Crystal record: InGaAl6P4As4 (Imm2)

InGaAl6P4As4 was modelled from InAl3P2As2 (Amm2; itself made from AlAs by substitution) by replacing 50% of the In by Ga in an ordered pattern.

We optimised the atoms and lattice with plane-wave HSE06 in VASP, keeping the symmetry. For comparison we relaxed it with r2SCAN (VASP) and the machine-learned potential PET-OMat-S+D3(BJ).

Computing times, on virtual CPUs of a shared Intel Xeon server
Method | k-points | One run
HSE06 (VASP) | 2×2×2 | not given
r2SCAN (VASP) | 4×4×4 | not given
r2SCAN+D3(BJ) (GPAW) | 4×4×4 | 13 min on 2 CPUs
MS-PBEl (VASP) | 4×4×4 | not given
DSH (VASP) | 2×2×2 | not given
PET-OMat-S+D3(BJ) | n/a | under 1 s on 1 CPU
One run is the wall time to compute the 16-atom cell from scratch, at fixed geometry with those k-points, plus any analysis of its bands, orbitals and charges, which differs between methods. One run of DSH (VASP) leaves out the run for its permittivity. Semilocal runs correct the energies, forces and stresses of HSE06 (VASP) for a coarse k-mesh, and a single run's time leaves them out.

The formation energy's elemental references include orthorhombic P. The HSE06 k-mesh is coarse, which can put its gap about 0.05 eV off.

data_InGaAl6P4As4
_symmetry_space_group_name_H-M 'Imm2'
_symmetry_Int_Tables_number 44
_cell_length_a 7.953
_cell_length_b 7.959
_cell_length_c 11.244
_cell_angle_alpha 90
_cell_angle_beta 90
_cell_angle_gamma 90
loop_
_atom_site_label
_atom_site_fract_x
_atom_site_fract_y
_atom_site_fract_z
Al1 0.2497 0.2506 0.4958
Al2 0.5 0 0.2544
Al3 0 0 0.254
P1 0 0.2498 0.375
P2 0 0.2608 0.8806
As1 0.2595 0 0.6193
As2 0.2502 0 0.1251
Ga1 0 0.5 0.2539
In1 0 0 0.7544

Property | HSE06 | r2SCAN | PET-OMat-S+D3(BJ)
Band gap (eV) | 1.82 | 1.46 | n/a
Formation energy (eV/atom) | −0.600 | −0.607 | −0.420
Volume per atom (Å³) | 22.24 | 22.23 | 22.08
Bulk modulus (GPa) | n/a | n/a | 76
Harmonic-mean electron mass (m_e) | n/a | 0.313 | n/a
Harmonic-mean hole mass (m_e) | n/a | 0.27 | n/a

In HSE06 the gap is direct in this ordered cell; the valence edge is mainly As p and P p; the conduction edge is mainly As s and Al p.

At 0 K, PET-OMat-S+D3(BJ) finds no imaginary vibration at the zone centre.